Crystal record: YTaN2O (Ima2)

This crystal was modelled from LaTaN2O (C2/m) by replacing La by Y, then relaxing it anew from a structure of space group Ima2.

Structure relaxed by PBEsol in the program GPAW. Also run on that structure: the hybrid HSE06 (VASP) and r2SCAN (GPAW). Relaxed separately: the machine-learned potential MACE-MPA-0.

Computing times, on virtual CPUs of a shared AMD EPYC server
Method | k-points | One run
PBEsol (GPAW) | 6×6×6 | 3.3 min on 4 CPUs
r2SCAN (GPAW) | 6×6×6 | 7.7 min on 8 CPUs
HLE17 (VASP) | 6×6×6 | not given
DD-r2SCANH (VASP) | 3×3×3 | not given
HSE06 (VASP) | 3×3×3 | not given
RPA@r2SCAN (VASP) | n/a | not given
MACE-MPA-0 | n/a | under 1 s on 1 CPU
One run is the wall time to compute the 10-atom cell from scratch, at fixed geometry with those k-points, plus any analysis of its bands, orbitals and charges, which differs between methods. One run of DD-r2SCANH (VASP) leaves out the run for its permittivity. The RPA's time for a cell covers about twenty starts of its program, on the primitive cell and several k-meshes, which count as one run.

The relaxed crystal lies within 0.1 Å of the higher symmetry Imma. In a test of crystals so near a higher symmetry, about one in twenty had stopped over 1 meV per atom short of its minimum.

Property | Method and value
Band gap (eV) | PBEsol gives 1.03, HSE06 gives 1.92, r2SCAN gives 1.38
Formation energy (eV/atom) | PBEsol gives −2.020, MACE-MPA-0 gives −1.984
Volume per atom (Å³) | PBEsol gives 12.22, MACE-MPA-0 gives 12.73
Bulk modulus (GPa) | MACE-MPA-0 gives 191
Harmonic-mean electron mass (m_e) | r2SCAN gives 0.433
Harmonic-mean hole mass (m_e) | r2SCAN gives 1.53

In PBEsol the gap is indirect; the valence edge is mainly N p.

At 0 K, MACE-MPA-0 finds it unstable, with imaginary vibration in a supercell of 80 atoms (down to 92i cm⁻¹). The RPA's numerical error is about 5 meV per atom in a crystal with a clear gap and 15 in one without, or at times three times that, so it doesn't resolve smaller differences. Between two structures, the frozen 4f shell of Ta can add up to 5 meV per atom for each 1% by which their volumes differ. In RPA@r2SCAN (VASP), at the PBEsol geometry and so with some strain energy, this crystal's formation energy from the elements is −2.068 eV/atom, and another structure, of space group C2/m, lies 24 meV/atom higher.

The crystal is orthorhombic, Ima2 (No. 46), with a = 7.769 Å, b = 5.582 Å, c = 5.635 Å. Its sites are N 8c (0.565, 0.248, 0.235); O 4b (1/4, 0.120, 0.491); Y 4b (1/4, 0.530, 0.491); Ta 4a (0, 0, 0.498). Y has 4 N at 2.33 to 2.39 and 1 O at 2.29 Å; Ta has 4 N at 2.01 to 2.09 and 2 O at 2.05 Å.